Crystal record: KFeHfF7 (Cmcm)

The starting structure is that of RbMnZrF7 (Cmcm), with Mn replaced by Fe, Rb replaced by K, and Zr replaced by Hf.

Method
VASP relaxed the atoms and the lattice in PBE+U, with PBE PAW potentials (F, K_sv, Fe_pv, Hf_pv), a 520 eV cutoff, Gaussian smearing of 0.05 eV, U = 5.3 eV on Fe d and 4×4×3 k-points along the computed cell's own vectors. r2SCAN was run once at that geometry, with no U, from the same starting spins. The spins are collinear and spin–orbit coupling is left out, so no moment has an orbital part. An atom's moment is the part within a sphere round it, so the atoms' moments needn't add up to the cell's. In a test, such moments on V to Ni lay typically 0.2 to 0.4 μB from measured ordered moments. In a test, a search of spin orders like the one below ended with antiparallel spins for three in four known antiferromagnets, and with parallel ones for seven in eight ferromagnets.

Computing times, on virtual CPUs of a shared Intel Xeon server
Method | k-points | Work | Runs | Total CPU time
PBE+U (VASP) | 4×4×3 | 1 cell of 20 atoms, relaxed | 4 | 90 min
r2SCAN (VASP) | 4×4×3 | 1 cell of 20 atoms, fixed geometry | 1 | 78 min
A total includes any relaxation, mostly from another method's geometry, and further runs for band edges, spin states, other properties or references, whose cells and meshes can differ.

The PBE+U formation energy is against the pure elements, each relaxed by the same method but with no U on Fe. It includes the fitted corrections of Wang et al. (2021) that the Materials Project uses: −0.462 eV for each F and −2.256 eV for each Fe. In a test on known compounds, such values lay typically 0.05 eV per atom from measured enthalpies, and over 0.18 in one case of ten. It doesn't show whether the crystal is stable against other compounds.

Results
Property | Method and value
Net spin moment of the 20-atom cell | PBE+U gives 8.00 μB, r2SCAN gives 8.00 μB
Formation energy | PBE+U gives −3.537 eV/atom
Volume | PBE+U gives 14.84 Å³ per atom

In PBE+U the state given has parallel spins, and a gap at the computed k-points. Its spins started with sizes of 5 μB on Fe. The crystal was first relaxed from a start with parallel spins, and one other pattern of signs was then tried at that geometry. The first state is the one given. The other had antiparallel spins that cancel, and lay within 1 meV per atom of Fe of it, above or below. So small a difference leaves the true order open. The relaxation kept the symmetry of the atoms and their starting spins. Any distortions of under 0.02 Å were then averaged out.

Structure
The crystal is orthorhombic, Cmcm (No. 63), with a = 6.676 Å, b = 10.769 Å, c = 8.256 Å. These and the sites are of the conventional cell, and the computed one has 20 atoms.

Element | Site | Position | Spin moment in PBE+U (μB) | Spin moment in r2SCAN (μB)
F | 8g | 0.3030, 0.1423, 1/4 | 0.01 | 0.02
F | 8g | 0.1806, 0.3520, 1/4 | 0.01 | 0.02
F | 8f | 0, 0.2001, 0.0064 | 0.01 | 0.02
F | 4c | 0, 0.0030, 1/4 | 0.02 | 0.03
K | 4b | 0, 1/2, 0 | 0.00 | 0.00
Fe | 4c | 0, 0.1916, 3/4 | 3.80 | 3.73
Hf | 4c | 0, 0.1936, 1/4 | 0.02 | 0.02